Relaxed structures: WSe2

A uniaxial stress strained a sheet of WSe2 in its plane, at right angles to a shortest lattice vector. Positive strain is tensile. The atoms and the rest of the lattice relaxed, so that the only stress is the imposed one.

A sheet of WSe2, +1.5% uniaxial strain in its plane, at right angles to a shortest lattice vector, relaxed in PBEsol (Quantum ESPRESSO):
6
Lattice="0 3.2356 0 -5.9647 0 0 0 0 16.8814" pbc="T T F"
Se -4.137 0 6.563
Se -1.218 1.618 7.051
W -3.507 1.618 8.367
W -5.769 0 8.514
Se -2.094 0 9.83
Se -5.139 1.618 10.318

A sheet of WSe2, +3% uniaxial strain in its plane, at right angles to a shortest lattice vector, relaxed in PBEsol (Quantum ESPRESSO):
6
Lattice="0 3.2269 0 -6.0529 0 0 0 0 16.8814" pbc="T T F"
Se -4.201 0 6.569
Se -1.24 1.613 7.063
W -3.563 1.613 8.37
W -5.85 0 8.512
Se -2.12 0 9.818
Se -5.212 1.613 10.313

A sheet of WSe2, +6% uniaxial strain in its plane, at right angles to a shortest lattice vector, relaxed in PBEsol (Quantum ESPRESSO):
6
Lattice="0 3.2009 0 -6.2292 0 0 0 0 16.8814" pbc="T T F"
Se -4.325 0 6.581
Se -1.282 1.6 7.082
W -3.667 1.6 8.383
W -6.02 0 8.498
Se -2.176 0 9.799
Se -5.363 1.6 10.3

A sheet of WSe2, +6% uniaxial strain in its plane, at right angles to a shortest lattice vector, other dimensions held, relaxed in PBEsol (Quantum ESPRESSO):
6
Lattice="0 3.2481 0 -6.2292 0 0 0 0 16.8814" pbc="T T F"
Se -4.321 0 6.589
Se -1.273 1.624 7.094
W -3.668 1.624 8.38
W -6.019 0 8.501
Se -2.185 0 9.787
Se -5.367 1.624 10.292
